Crystal record: Ca2LaSe3 (P-3m1)

Ca2LaSe3 was built from Ca2LaTe3 (P-3m1) by replacing Te by Se.

Our DFT code relaxed the cell in r2SCAN, with our DFT code's soft PAW datasets, plane waves to 500 eV, Gaussian smearing of 0.1 eV. A copy was also relaxed with the hybrid HSE06 (our DFT code).

Computing times, on virtual CPUs of a shared AMD EPYC server
Method | k-points | One run
r2SCAN (our DFT code) | 10×10×3 | 31 s on 1 CPU
r2SCAN+SOC (our DFT code) | 10×10×3 | 60 s on 1 CPU
r2SCAN-L (VASP) | 10×10×3 | not given
HSE06 (our DFT code) | 8×8×3 | 40 s on 4 CPUs
HSEsol (our DFT code) | 8×8×3 | 48 s on 4 CPUs
One run is the wall time to compute the 6-atom cell from scratch, at fixed geometry with those k-points, plus any analysis of its bands, orbitals and charges, which differs between methods.

The plasma energy is the unscreened one, from the bands' slopes on the Fermi surface, which was sampled on a fine grid of its own, and not on the k-mesh. It is not the plasmon's energy, which is shifted by transitions between bands. Among metals that have been measured, Drude fits to optical data mostly come within 10% of such values for simple and noble metals. They are up to about 40% lower for transition metals and their compounds, and lower still for strongly correlated ones. The mean over directions is a root mean square, and can be far from the value in any one direction: here the values in the basal plane and along c differ by a factor of up to 2.7. The resistivity is only the part that phonons cause in a perfect, ordered crystal, by the Boltzmann equation with harmonic phonons and no thermal expansion. In tests, half of 74 compounds measured 1.1 to 2 times r2SCAN's value, or 1.2 to 2.1 times PBEsol's, in part from their defects. A quarter measured more, carbides often several times as much, and a few about a third less than was computed. The mean over directions is the inverse of the mean conductivity, and is near a polycrystal's value. HSE06 tends to make a metal's bands too wide and its moments too large, so a GGA is often nearer to measurement.

The crystal is trigonal (P-3m1). Its primitive cell in fractional coordinates:
a, b, c = 4.213, 4.213, 10.488 Å; α, β, γ = 90°, 90°, 120°
Ca 0.3333 0.6667 0.3385
Ca 0.6667 0.3333 0.6615
Se 0 0 0.5
Se 0.3333 0.6667 0.823
Se 0.6667 0.3333 0.177
La 0 0 0

Property | Method and value
Formation energy (eV/atom) | r2SCAN gives −2.267, HSE06 gives −2.173
Volume per atom (Å³) | r2SCAN gives 26.87, HSE06 gives 26.78
Resistivity from phonons at 300 K (mean over directions), in μΩ cm | r2SCAN gives 67.2
Drude plasma energy (mean over directions), in eV | r2SCAN gives 2.86

It has no band gap in r2SCAN. It has none in HSE06 or HSEsol either.

At 0 K, r2SCAN finds no imaginary vibration in a supercell of 108 atoms.